Relaxed structures: Rh14CuAl

One point defect at a time was put into Rh14CuAl: Al-on-Rh antisite (site 3 of 5); Al-on-Rh antisite (site 4 of 5). The perfect cell has 32 atoms. Its lattice was held, and the atoms relaxed.

A neutral Al-on-Rh antisite (site 3 of 5) in Rh14CuAl (P4/mmm), 32-atom cell, relaxed in r2SCAN:
{"group": "Fmmm", "cell": {"a": 10.729, "b": 10.729, "c": 15.139}, "sites": [["Al", "4a", 0, 0, 0], ["Al", "8h", 0, 0.242, 0.5], ["Cu", "8g", 0.249, 0, 0.5], ["Rh", "4b", 0, 0, 0.5], ["Rh", "8c", 0, 0.25, 0.25], ["Rh", "8d", 0.25, 0, 0.25], ["Rh", "8e", 0.25, 0.25, 0], ["Rh", "8f", 0.25, 0.25, 0.25], ["Rh", "8i", 0, 0, 0.249], ["Rh", "32p", 0.1237, 0.1249, 0.1235], ["Rh", "32p", 0.1255, 0.1246, 0.3735]]}

A neutral Al-on-Rh antisite (site 3 of 5) in Rh14CuAl (P4/mmm), 32-atom cell, relaxed in PBEsol:
{"group": "Fmmm", "cell": {"a": 10.674, "b": 10.674, "c": 15.071}, "sites": [["Al", "4a", 0, 0, 0], ["Al", "8h", 0, 0.2418, 0.5], ["Cu", "8g", 0.2488, 0, 0.5], ["Rh", "4b", 0, 0, 0.5], ["Rh", "8c", 0, 0.25, 0.25], ["Rh", "8d", 0.25, 0, 0.25], ["Rh", "8e", 0.25, 0.25, 0], ["Rh", "8f", 0.25, 0.25, 0.25], ["Rh", "8i", 0, 0, 0.249], ["Rh", "32p", 0.124, 0.125, 0.124], ["Rh", "32p", 0.1256, 0.1245, 0.3733]]}

A neutral Al-on-Rh antisite (site 4 of 5) in Rh14CuAl (P4/mmm), 32-atom cell, relaxed in r2SCAN:
{"group": "Fmmm", "cell": {"a": 10.729, "b": 10.729, "c": 15.139}, "sites": [["Al", "4a", 0, 0, 0], ["Al", "8c", 0, 0.25, 0.25], ["Cu", "8d", 0.25, 0, 0.25], ["Rh", "4b", 0, 0, 0.5], ["Rh", "8e", 0.25, 0.25, 0], ["Rh", "8f", 0.25, 0.25, 0.25], ["Rh", "8g", 0.2499, 0, 0], ["Rh", "8h", 0, 0.2497, 0.5], ["Rh", "8i", 0, 0, 0.2495], ["Rh", "32p", 0.1251, 0.1243, 0.1236], ["Rh", "32p", 0.1252, 0.1255, 0.3742]]}

A neutral Al-on-Rh antisite (site 4 of 5) in Rh14CuAl (P4/mmm), 32-atom cell, relaxed in PBEsol:
{"group": "Fmmm", "cell": {"a": 10.674, "b": 10.674, "c": 15.071}, "sites": [["Al", "4a", 0, 0, 0], ["Al", "8c", 0, 0.25, 0.25], ["Cu", "8d", 0.25, 0, 0.25], ["Rh", "4b", 0, 0, 0.5], ["Rh", "8e", 0.25, 0.25, 0], ["Rh", "8f", 0.25, 0.25, 0.25], ["Rh", "8g", 0.2496, 0, 0.5], ["Rh", "8h", 0, 0.2492, 0.5], ["Rh", "8i", 0, 0, 0.2496], ["Rh", "32p", 0.1252, 0.1243, 0.1237], ["Rh", "32p", 0.1253, 0.1254, 0.3745]]}
